Monoclinic V5Ni from first principles

This crystal was derived from V5Co (Cmmm) by replacing Co by Ni.

Method
The geometry is from r2SCAN (500 eV cutoff) under symmetry constraints. Values from the hybrid HSE06, PBEsol and the machine-learned potential PET-OMat-S follow a separate relaxation.

Computing times, on virtual CPUs of a shared AMD EPYC server
Method | k-points | One run
r2SCAN | 14×10×7 | 1.8 min on 1 CPU
PBEsol | 14×10×7 | 59 s on 1 CPU
r2SCAN+rVV10 | 14×10×7 | 62 s on 1 CPU
HSE06 | 11×8×6 | 79 s on 6 CPUs
HISS | 11×8×6 | 66 s on 6 CPUs
PET-OMat-S | n/a | under 1 s on 1 CPU
PBEsol+DMFT (w2dynamics) | 12×8×6 | not given
One run is the wall time to compute the 6-atom cell from scratch, at fixed geometry with those k-points, plus any analysis of its bands, orbitals and charges, which differs between methods. DMFT's k-points and times are for primitive cells, which can have fewer atoms, and one run covers its bands and all the iterations of its loop.

To within 0.02 Å, the relaxed crystal has the higher symmetry Cmmm. In a test of crystals so near a higher symmetry, about one in twenty had stopped over 1 meV per atom short of its minimum. The properties listed below are for a state with no moment on Ni. HSE06 tends to make a metal's bands too wide and its moments too large, so a GGA is often nearer to measurement. The density of states is a broadened average over interpolated bands, and can be 20% or more from the value at the Fermi level itself.

Structure
The crystal is monoclinic (P2/m). Its primitive cell in POSCAR format:
V5Ni
1.0
-2.9959 0 -0.0035
0 -4.1829 0
1.4938 0 6.084
V Ni
5 1
Direct
0 0 0
0.335 0 0.6697
0.665 0 0.3303
0.1651 0.5 0.3303
0.8349 0.5 0.6697
0.5 0.5 0

Properties
Formation energy (eV/atom): r2SCAN gives −0.065, HSE06 gives −0.046, PBEsol gives −0.071, PET-OMat-S gives −0.068
Volume per atom (Å³): r2SCAN gives 12.70, HSE06 gives 12.52, PBEsol gives 12.45, PET-OMat-S gives 12.96
Bulk modulus (GPa): PBEsol gives 207, PET-OMat-S gives 182
Density of states at E_F (states/eV per atom): r2SCAN gives 1.19, HSE06 gives 0.80, PBEsol gives 1.22
Shear modulus (GPa): PBEsol gives 61, PET-OMat-S gives 49
Debye temperature from elasticity (K): PBEsol gives 429, PET-OMat-S gives 386

It has no band gap in r2SCAN, and the states at the Fermi level are mainly V d. It has none in HSE06 or HISS either. Dynamical mean-field theory (PBEsol+DMFT in w2dynamics; U = 8.5 eV and J = 0.93 eV on Ni d; U = 4.9 eV and J = 0.64 eV on V d) describes the paramagnet at 600 K. Such results depend on U and J. The paramagnet is a Fermi liquid. It has a mass enhancement of 1.4 and no large unscreened d moment.

Stability
At 0 K, r2SCAN finds no imaginary vibration at the zone centre, though HSE06 finds it unstable against strain.